Relaxed structures: TiMoN2

In TiMoN2, every Mo atom was replaced by Cr, Hf or W. Each began in the structure of TiMoN2, and the atoms and the lattice relaxed within its symmetry.

TiHfN2 (P-6m2), relaxed in PBE (GPAW):
{"group": "P-6m2", "cell": {"a": 3.653, "c": 4.399}, "sites": [["Hf", "1d", "1/3", "2/3", 0.5], ["N", "1c", "1/3", "2/3", 0], ["N", "1f", "2/3", "1/3", 0.5], ["Ti", "1e", "2/3", "1/3", 0]]}

TiHfN2 (P3m1), held on the lattice of TiMoN2, relaxed in PBE (GPAW):
{"group": "P3m1", "cell": {"a": 3.095, "c": 5.793}, "sites": [["Hf", "1c", "2/3", "1/3", 0.0285], ["N", "1a", 0, 0, 0.8442], ["N", "1c", "2/3", "1/3", 0.383], ["Ti", "1a", 0, 0, 0.5143]]}
